SrGaN (P4/nmm)

The starting structure is a calculated one, made by putting other elements into a structure from the Materials Project or the Crystallography Open Database and relaxing it with the learned potential PET-OMat.

How was it computed?
Structure relaxed by PBEsol in our DFT code. Relaxed separately: the machine-learned potential MACE-MPA-0.

Computing times, on virtual CPUs of a shared AMD EPYC server
Method | k-points | One run
PBEsol (our DFT code) | 10×10×5 | 23 s on 1 CPU
r2SCAN (our DFT code) | 10×10×5 | 34 s on 1 CPU
HSE06 (our DFT code) | 10×10×5 | 39 s on 6 CPUs
HISS (our DFT code) | 6×6×3 | 52 s on 1 CPU
MACE-MPA-0 | n/a | under 1 s on 1 CPU
One run is the wall time to compute the 6-atom cell from scratch, at fixed geometry with those k-points, plus any analysis of its bands, orbitals and charges, which differs between methods.

PBEsol: This metal's shear constants change too much with the k-mesh or smearing to give. The plasma energy is the unscreened one, from the bands' slopes on the Fermi surface, which was sampled on a fine grid of its own, and not on the k-mesh. It is not the plasmon's energy, which is shifted by transitions between bands. Among metals that have been measured, Drude fits to optical data mostly come within 10% of such values for simple and noble metals. They are up to about 40% lower for transition metals and their compounds, and lower still for strongly correlated ones. The mean over directions is a root mean square, and can be far from the value in any one direction: here the values in the basal plane and along c differ by a factor of up to 1.8. The resistivity is only the part that phonons cause in a perfect, ordered crystal, by the Boltzmann equation with harmonic phonons and no thermal expansion. In tests, half of 74 compounds measured 1.1 to 2 times r2SCAN's value, or 1.2 to 2.1 times PBEsol's, in part from their defects. A quarter measured more, carbides often several times as much, and a few about a third less than was computed. The mean over directions is the inverse of the mean conductivity, and is near a polycrystal's value.

Where are the atoms?
The crystal is tetragonal (P4/nmm). Its primitive cell in fractional coordinates:
a, b, c = 3.762, 3.762, 7.697 Å; α, β, γ = 90°, 90°, 90°
N 0.5 0 0.82
N 0 0.5 0.18
Ga 0.5 0 0.5801
Ga 0 0.5 0.4199
Sr 0.5 0 0.1565
Sr 0 0.5 0.8435

What does the calculation predict?
Method | Formation energy (eV/atom) | Volume per atom (Å³) | Resistivity from phonons at 300 K (mean over directions), in μΩ cm | Drude plasma energy (mean over directions), in eV
PBEsol | −0.662 | 18.15 | 28.6 | 3.43
MACE-MPA-0 | −0.616 | 19.29 | n/a | n/a

It has no band gap in PBEsol, and the states at the Fermi level are mainly N p and Ga p. It has none in HSE06 either. Local-orbital PBEsol in the program SIESTA disagrees on the formation energy, giving −0.858 eV/atom.

What is known of its stability?
At 0 K, PBEsol finds no imaginary vibration in a supercell of 192 atoms, though r2SCAN in our DFT code finds an imaginary vibration in a supercell of 192 atoms, which may only come from too few k-points.